Relaxed structures: Zn2NCl

Films of Zn2NCl were cut with (010) or (100) faces. Each has the bulk's composition, and bare surfaces. Indices refer to the conventional cell of the ordered crystal (Pna21). The in-plane lattice was held at the bulk's, and all atoms relaxed.

The (100) surface of Zn2NCl (Pna21), 9.1 Å film, relaxed in PBEsol (Quantum ESPRESSO):
24
Lattice="7.2525 0 0 0 5.8822 0 0 0 20.5013" pbc="T T F"
Cl 4.351 3.425 6.559
N 0.922 3.573 6.599
Zn 0.071 2.048 7.048
Zn 4.58 1.264 7.074
Zn 7.024 4.899 7.059
Cl 2.601 0.467 7.621
N 6.268 0.619 7.59
Zn 2.19 3.635 7.969
Zn 6.119 0.729 9.538
N 2.657 3.371 9.803
Cl 6.305 3.318 9.874
Zn 3.308 1.666 10.164
Zn 3.945 4.607 10.337
Cl 0.947 0.377 10.627
N 4.596 0.43 10.698
Zn 1.133 3.67 10.963
Zn 5.063 0.694 12.532
Cl 4.651 3.408 12.88
N 0.984 3.56 12.911
Zn 0.229 1.958 13.442
Zn 2.672 4.205 13.428
Zn 7.182 4.989 13.453
Cl 2.901 0.484 13.942
N 6.33 0.632 13.902
